Computed properties of Pt2Cu3Ni3 (Fmmm)

This crystal was derived from PtNi3 (Pm-3m) by replacing 50% of the Ni by Cu in an ordered pattern.

Method
The geometry is from r2SCAN (our DFT code, 500 eV cutoff) under symmetry constraints. Single-point runs followed with PBEsol+SOC (VASP). Values from the hybrid HSE06 (our DFT code) and PBEsol (our DFT code) follow a separate relaxation.

Computing times, on virtual CPUs of a shared AMD EPYC server
Method | k-points | One run
r2SCAN (our DFT code) | 10×10×10 | 2.4 min on 2 CPUs
PBEsol (our DFT code) | 10×10×10 | 2.1 min on 2 CPUs
PBEsol+SOC (VASP) | 10×10×10 | not given
r2SCAN+rVV10 (our DFT code) | 10×10×10 | 2 min on 2 CPUs
HSEsol (our DFT code) | 8×8×8 | 81 s on 16 CPUs
HSE06 (our DFT code) | 8×8×8 | 95 s on 16 CPUs
PBEsol+DMFT (w2dynamics) | 8×8×8 | not given
One run is the wall time to compute the 8-atom cell from scratch, at fixed geometry with those k-points, plus any analysis of its bands, orbitals and charges, which differs between methods. DMFT's k-points and times are for primitive cells, which can have fewer atoms, and one run covers its bands and all the iterations of its loop.

r2SCAN tends to overstate a metal's moments. HSE06 tends to make a metal's bands too wide and its moments too large, so a GGA is often nearer to measurement. The density of states is a broadened average over interpolated bands, and can be 20% or more from the value at the Fermi level itself. The spins were started parallel, and another order may lie lower.

Structure
data_Pt2Cu3Ni3
_symmetry_space_group_name_H-M 'Fmmm'
_symmetry_Int_Tables_number 69
_cell_length_a 7.297
_cell_length_b 7.306
_cell_length_c 7.313
_cell_angle_alpha 90
_cell_angle_beta 90
_cell_angle_gamma 90
loop_
_atom_site_label
_atom_site_fract_x
_atom_site_fract_y
_atom_site_fract_z
Cu1 0.25 0 0.25
Cu2 0 0 0.5
Ni1 0 0 0
Ni2 0.25 0.25 0
Pt1 0 0.25 0.25

Properties
Formation energy (eV/atom): r2SCAN gives −0.067, PBEsol gives −0.055
Spin moment per atom (μB): r2SCAN gives 0.30, HSE06 gives 0.43, PBEsol gives 0.13, PBEsol+SOC gives 0.14
Volume per atom (Å³): r2SCAN gives 12.18, PBEsol gives 11.96
Bulk modulus (GPa): PBEsol gives 219
Density of states within 0.4 eV of E_F (states/eV per atom): r2SCAN gives 0.97, HSE06 gives 0.29, PBEsol gives 1.36, PBEsol+SOC gives 1.35
Shear modulus (GPa): PBEsol gives 80
Debye temperature from elasticity (K): PBEsol gives 361

It has no band gap in r2SCAN. It has none in HSEsol or HSE06 either. Dynamical mean-field theory (PBEsol+DMFT in w2dynamics; U = 8.5 eV and J = 0.93 eV on Ni d) describes the paramagnet at 600 K. Such results depend on U and J. The paramagnet is a Fermi liquid. It has a mass enhancement of 1.9 and no large unscreened d moment.

Stability
At 0 K, r2SCAN finds no imaginary vibration at the zone centre. Its r2SCAN energy of mixing from PtNi3 and PtCu3 in the Pm-3m structure is +57 meV/atom.